Ti2TaNbC3 (Cm)

Ti2TaNbC3 was derived from Ti2Nb2C3 (C2/m) by making a 1 + 1 superlattice of Nb and Ta (100) planes (on the ordered crystal's own axes).

r2SCAN: meta-GGA DFT (VASP), gave the structure
PBEsol: plane-wave DFT (VASP), relaxed for itself
PET-OMAD-S: machine-learned potential, relaxed for itself

Computing times, on virtual CPUs of a shared Intel Xeon server
Method | k-points | One run
r2SCAN (VASP) | 11×11×7 | not given
r2SCAN (GPAW) | 11×11×7 | 7.9 min on 8 CPUs
PBEsol (VASP) | 11×11×7 | not given
MVS (VASP) | 11×11×7 | not given
PET-OMAD-S | n/a | under 1 s on 1 CPU
One run is the wall time to compute the 7-atom cell from scratch, at fixed geometry with those k-points, plus any analysis of its bands, orbitals and charges, which differs between methods.

The formation energy's elemental references include diamond-cubic C. The density of states is a broadened average over interpolated bands, and can be 20% or more from the value at the Fermi level itself.

data_Ti2TaNbC3
_symmetry_space_group_name_H-M 'Cm'
_symmetry_Int_Tables_number 8
_cell_length_a 10.193
_cell_length_b 3.116
_cell_length_c 5.371
_cell_angle_alpha 90
_cell_angle_beta 99.7
_cell_angle_gamma 90
loop_
_atom_site_label
_atom_site_fract_x
_atom_site_fract_y
_atom_site_fract_z
C1 0.9996 0 0.9977
C2 0.75 0 0.2481
C3 0.2511 0 0.7531
Ti1 0.6263 0 0.8886
Ti2 0.3738 0 0.1131
Ta1 0.8689 0 0.6336
Nb1 0.1303 0 0.3658

Method | Formation energy (eV/atom) | Volume per atom (Å³) | Bulk modulus (GPa) | Density of states within 0.4 eV of E_F (states/eV per atom)
r2SCAN | −0.881 | 12.01 | n/a | 0.36
PBEsol | −0.806 | 11.74 | n/a | 0.38
PET-OMAD-S | −0.825 | 11.76 | 217 | n/a

It has no band gap in r2SCAN, and the states at the Fermi level are mainly Ti d, Nb d and Ta d.

At 0 K, PET-OMAD-S finds no imaginary vibration in a supercell of 56 atoms.